Relaxed structures: Ge3Si5

One point defect at a time was put into Ge3Si5: Ge-on-Si antisite (site 3 of 5); Si vacancy (site 5 of 5); Ge vacancy (site 2 of 3). The perfect cell has 32 atoms. Its lattice was held, and the atoms relaxed.

A neutral Ge-on-Si antisite (site 3 of 5) in Ge3Si5 (P3m1), 32-atom cell, relaxed in PBEsol (GPAW):
{"group": "P3m1", "cell": {"a": 7.787, "c": 12.85}, "sites": [["Ge", "1a", 0, 0, 0.2187], ["Ge", "1a", 0, 0, 0.5349], ["Ge", "1c", "2/3", "1/3", 0.4703], ["Ge", "1c", "2/3", "1/3", 0.9663], ["Ge", "3d", 0.1669, 0.3337, 0.9672], ["Ge", "3d", 0.1688, 0.3375, 0.4691], ["Ge", "3d", 0.5002, 0.0005, 0.2182], ["Si", "1a", 0, 0, 0.0306], ["Si", "1a", 0, 0, 0.722], ["Si", "1c", "2/3", "1/3", 0.2825], ["Si", "1c", "2/3", "1/3", 0.778], ["Si", "3d", 0.0001, 0.5, 0.7187], ["Si", "3d", 0.0002, 0.5001, 0.5345], ["Si", "3d", 0.1669, 0.3339, 0.2817], ["Si", "3d", 0.167, 0.334, 0.7789], ["Si", "3d", 0.5002, 0.0004, 0.0306]]}

A neutral Si vacancy (site 5 of 5) in Ge3Si5 (P3m1), 32-atom cell, relaxed in PBEsol (GPAW):
{"group": "P3m1", "cell": {"a": 7.787, "c": 12.85}, "sites": [["Ge", "1a", 0, 0, 0.2143], ["Ge", "1c", "2/3", "1/3", 0.4629], ["Ge", "1c", "2/3", "1/3", 0.9625], ["Ge", "3d", 0.0025, 0.5013, 0.2137], ["Ge", "3d", 0.1613, 0.3226, 0.472], ["Ge", "3d", 0.1651, 0.3302, 0.9578], ["Si", "1a", 0, 0, 0.0255], ["Si", "1a", 0, 0, 0.6909], ["Si", "1c", "2/3", "1/3", 0.2744], ["Si", "1c", "2/3", "1/3", 0.7739], ["Si", "3d", 0.0016, 0.5008, 0.0233], ["Si", "3d", 0.1629, 0.3257, 0.7663], ["Si", "3d", 0.1664, 0.3328, 0.2819], ["Si", "3d", 0.5005, 0.0011, 0.7137], ["Si", "3d", 0.501, 0.002, 0.5301]]}
